Tetragonal ZnCdHg2I8 from first principles

This crystal was modelled from CdHgI4 (P-4m2; itself made from HgI2 by substitution) by replacing 50% of the Cd by Zn in an ordered pattern.

Structure relaxed by PBE+D3(BJ) in the program VASP. Also run on that structure: the hybrid B3LYP (VASP). Relaxed separately: the machine-learned potential PET-OMAD-S+D3(BJ).

Computing times, on virtual CPUs of a shared server
Method | k-points | One run
PBE+D3(BJ) (VASP) | 4×4×4 | 4.4 min on 1 CPU
B3LYP (VASP) | 2×2×2 | 4.6 min on 6 CPUs
PET-OMAD-S+D3(BJ) | n/a | under 1 s on 1 CPU
One run is the wall time to compute the 12-atom cell from scratch, at fixed geometry with those k-points, plus any analysis of its bands, orbitals and charges, which differs between methods.

Spin-orbit coupling is left out of the properties listed below, though the crystal holds Hg and I. The formation energy's elemental references include the I2 molecule.

The crystal is tetragonal (I-42m). Its primitive cell in extended XYZ format, in Å:
12
Lattice="4.337 -4.337 0 4.337 4.337 0 -4.337 0 12.4703" pbc="T T T"
Zn 2.169 2.169 0
Cd 2.169 -2.169 0
I 6.506 -0.114 1.657
I 2.169 0.114 1.657
I -2.169 -0.026 8.055
I 2.168 0.026 8.055
I 4.363 2.169 4.415
I 4.311 -2.169 4.415
I 0.114 -2.169 10.813
I -0.114 2.169 10.813
Hg 0 0 6.235
Hg 4.337 0 6.235

At 0 K, local-orbital LDA in the program SIESTA finds no imaginary vibration at the zone centre.

Method | Band gap (eV) | Formation energy (eV/atom) | Volume per atom (Å³) | Bulk modulus (GPa)
PBE+D3(BJ) | 1.51 | −0.698 | 39.09 | n/a
B3LYP | 2.77 | n/a | n/a | n/a
PET-OMAD-S+D3(BJ) | n/a | −0.716 | 35.55 | 20

In PBE+D3(BJ) the gap is direct in this ordered cell; the valence edge is mainly I p; the conduction edge is mainly I p and Hg s. Local-orbital LDA in the program SIESTA disagrees on the formation energy, giving −0.933 eV/atom.